Relaxed structures: ZrP2

In ZrP2, one Zr atom in 8 was replaced by V, Nb or Hf. All runs used one cell of 24 atoms, in which the atoms and the lattice relaxed.

ZrP2 (Pnma), relaxed in PBE (VASP):
{"group": "Pnma", "cell": {"a": 6.504, "b": 3.521, "c": 8.804}, "sites": [["P", "4c", 0.0965, 0.75, 0.3561], ["P", "4c", 0.1099, 0.75, 0.9604], ["Zr", "4c", 0.2204, 0.75, 0.6629]]}

V substituting for Zr in ZrP2 (Pnma), 1 in 8, relaxed in PBE (VASP):
24
Lattice="0 -6.9831 0 6.4529 -3.4916 0.0197 0.0267 3.4916 8.7057" pbc="T T T"
P 0.764 -4.317 0.294
P 0.764 -0.92 0.294
P 2.605 -2.619 1.146
P 2.629 -6.11 1.237
Zr 4.69 -7.846 1.429
Zr 4.69 -4.374 1.429
Zr 1.452 -4.369 2.924
Zr 1.452 -0.868 2.924
P 5.872 -6.11 3.14
P 5.844 -2.619 3.122
P 3.95 -4.366 4.035
P 3.95 -0.871 4.035
P 2.531 -2.619 4.699
P 2.451 -6.11 4.795
P 0.663 -4.433 5.654
P 0.663 -0.804 5.654
Zr 5.025 -6.11 5.801
Zr 5.007 -2.619 5.809
Zr 1.812 -2.619 7.285
V 1.801 0.873 7.292
P 3.788 -4.439 7.503
P 3.788 -0.798 7.503
P 5.822 -2.619 8.336
P 5.742 -6.11 8.366

Nb substituting for Zr in ZrP2 (Pnma), 1 in 8, relaxed in PBE (VASP):
24
Lattice="0 -7.0141 0 6.4809 -3.5071 0.0084 0.0114 3.5071 8.7432" pbc="T T T"
P 0.741 -4.365 0.318
P 0.741 -0.895 0.318
P 2.636 -6.137 1.244
P 2.624 -2.63 1.194
Zr 4.699 -7.885 1.434
Zr 4.699 -4.39 1.434
Zr 1.45 -4.386 2.936
Zr 1.45 -0.875 2.936
P 5.887 -6.137 3.14
P 5.873 -2.63 3.128
P 3.965 -4.382 4.041
P 3.965 -0.879 4.041
P 2.536 -2.63 4.717
P 2.501 -6.137 4.759
P 0.635 -4.415 5.646
P 0.635 -0.845 5.646
Zr 5.042 -6.137 5.817
Zr 5.032 -2.63 5.821
Zr 1.806 -2.63 7.313
Nb 1.793 0.877 7.314
P 3.819 -4.425 7.518
P 3.819 -0.836 7.518
P 5.757 -6.137 8.396
P 5.802 -2.63 8.389

Hf substituting for Zr in ZrP2 (Pnma), 1 in 8, relaxed in PBE (VASP):
24
Lattice="0 -7.0367 0 6.5014 -3.5184 0.0028 0.0038 3.5184 8.7885" pbc="T T T"
P 0.721 -4.394 0.345
P 0.721 -0.884 0.345
P 2.623 -2.639 1.25
P 2.626 -6.157 1.264
Zr 4.686 -7.916 1.431
Zr 4.686 -4.398 1.431
Zr 1.435 -4.398 2.964
Zr 1.435 -0.88 2.964
P 5.877 -6.157 3.132
P 5.875 -2.639 3.134
P 3.968 -4.398 4.048
P 3.968 -0.88 4.048
P 2.535 -6.157 4.748
P 2.54 -2.639 4.743
P 0.63 -4.406 5.668
P 0.63 -0.871 5.668
Zr 5.07 -6.157 5.829
Zr 5.066 -2.639 5.833
Zr 1.821 -2.639 7.358
Hf 1.823 0.88 7.355
P 3.866 -4.409 7.527
P 3.866 -0.869 7.527
P 5.791 -6.157 8.442
P 5.804 -2.639 8.441
